Crystal record: BaBiSe3 (Imma)

This crystal was derived from BaBiO3 (C2/m) by replacing O by Se.

Structure relaxed by r2SCAN in our DFT code. Relaxed separately: the hybrid HSE06 (our DFT code), PBEsol (our DFT code) and MS-PBEl (VASP).

Computing times, on virtual CPUs of a shared AMD EPYC server
Method | k-points | One run
r2SCAN (our DFT code) | 5×5×5 | 89 s on 1 CPU
PBEsol (our DFT code) | 5×5×5 | 56 s on 1 CPU
MS-PBEl (VASP) | 5×5×5 | not given
MS2 (VASP) | 5×5×5 | not given
HSE06 (our DFT code) | 5×5×5 | 95 s on 8 CPUs
One run is the wall time to compute the 10-atom cell from scratch, at fixed geometry with those k-points, plus any analysis of its bands, orbitals and charges, which differs between methods.

The cell's proportions changed by 38% as it relaxed. A machine-learned potential finds that this structure, once disturbed, distorts and gains at least 82 meV per atom. HSE06 tends to make a metal's bands too wide and its moments too large, so a GGA is often nearer to measurement. MS-PBEl is a meta-GGA “made simple”, meant for molecules on metals. The density of states is a broadened average over interpolated bands, and can be 20% or more from the value at the Fermi level itself.

The crystal is orthorhombic (Imma). Its primitive cell in extended XYZ format, in Å:
10
Lattice="7.127 -3.2491 -0.3261 7.127 3.2491 -0.3261 -5.1354 0 7.1769" pbc="T T T"
Se 2.823 0 0.871
Se 6.295 0 5.654
Se 6.512 -1.625 1.946
Se 2.607 1.625 4.578
Se 2.607 -1.625 4.578
Se 6.512 1.625 1.946
Ba -0.372 0 5.337
Ba 9.49 0 1.188
Bi 0 0 0
Bi 4.559 0 3.262

At 0 K, r2SCAN finds it unstable, with imaginary vibration at the zone centre (down to 63i cm⁻¹).

Property | Method and value
Formation energy (eV/atom) | r2SCAN gives −0.989, HSE06 gives −0.906, PBEsol gives −0.855, MS-PBEl gives −0.860
Volume per atom (Å³) | r2SCAN gives 32.15, HSE06 gives 31.87, PBEsol gives 30.94, MS-PBEl gives 32.64
Bulk modulus (GPa) | HSE06 gives 44, PBEsol gives 45
Density of states at E_F (states/eV per atom) | r2SCAN gives 0.21, HSE06 gives 0.14, PBEsol gives 0.17, MS-PBEl gives 0.18
Highest phonon at Γ (cm⁻¹) | r2SCAN gives 186, HSE06 gives 188, PBEsol gives 184

It has no band gap in r2SCAN, and the states at the Fermi level are mainly Se p. It has none in HSE06 either. The machine-learned potential SevenNet-0 has no result, as it relaxes the crystal to another structure.